Relaxed structures: AgSbBr4

One point defect at a time was put into AgSbBr4: Ag vacancy; Ag interstitial; O interstitial. The perfect cell has 24 atoms. Its lattice was held, and the atoms relaxed.

A neutral Ag vacancy in AgSbBr4 (P2/m), 24-atom cell, spin-polarized, relaxed in PBE+D3(BJ) (VASP):
{"group": "C2/m", "cell": {"a": 12.489, "b": 16.241, "c": 9.317, "beta": 130.11}, "sites": [["Ag", "2b", 0, 0.5, 0], ["Ag", "4g", 0, 0.2495, 0], ["Br", "4i", 0.1857, 0, 0.6526], ["Br", "4i", 0.21, 0.5, 0.6699], ["Br", "8j", 0.0325, 0.1296, 0.8166], ["Br", "8j", 0.0403, 0.3815, 0.8401], ["Br", "8j", 0.1955, 0.2554, 0.6614], ["Sb", "8j", 0.2377, 0.1239, 0.4875]]}

A neutral Ag interstitial in AgSbBr4 (P2/m), 24-atom cell, spin-polarized, relaxed in PBE+D3(BJ) (VASP):
{"group": "C2/m", "cell": {"a": 12.489, "b": 16.241, "c": 9.317, "beta": 130.11}, "sites": [["Ag", "2b", 0, 0.5, 0], ["Ag", "4e", 0.25, 0.25, 0], ["Ag", "4i", 0.2356, 0, 0.0021], ["Br", "4i", 0.0542, 0, 0.3337], ["Br", "4i", 0.0553, 0.5, 0.3468], ["Br", "8j", 0.0521, 0.2436, 0.3373], ["Br", "8j", 0.2112, 0.3762, 0.1765], ["Br", "8j", 0.2146, 0.1286, 0.1772], ["Sb", "4h", 0, 0.1223, 0.5], ["Sb", "4h", 0, 0.3704, 0.5]]}

A neutral O interstitial in AgSbBr4 (P2/m), 24-atom cell, relaxed in PBE+D3(BJ) (VASP):
25
Lattice="-6.1252 0 7.0205 6.3617 0 7.2368 6.2435 8.1204 0.1081" pbc="T T T"
Br 4.837 6.184 1.006
Br 1.873 4.412 2.236
Br 8.089 7.956 2.357
Sb 0.2 2.039 3.498
Sb 6.189 6.597 3.693
O -0.683 0.352 4.164
Br 4.648 3.888 4.823
Br 3.728 7.355 5.407
Br 7.747 6.34 5.919
Br 1.611 2.217 6.055
Br 1.904 5.882 6.243
Ag 6.193 0.237 7.082
Ag 0.065 0.178 7.159
Ag 0.093 4.091 7.228
Ag 6.39 4.135 7.157
Br -1.507 2.105 8.351
Br 4.841 2.148 8.578
Br 4.961 6.091 8.649
Br 8.128 8.061 9.605
Br 1.783 4.188 9.696
Sb 0.176 2.188 10.681
Sb 6.569 6.136 10.719
Br -1.467 0.04 11.724
Br 4.877 3.882 11.864
Br 1.755 2.102 13.004
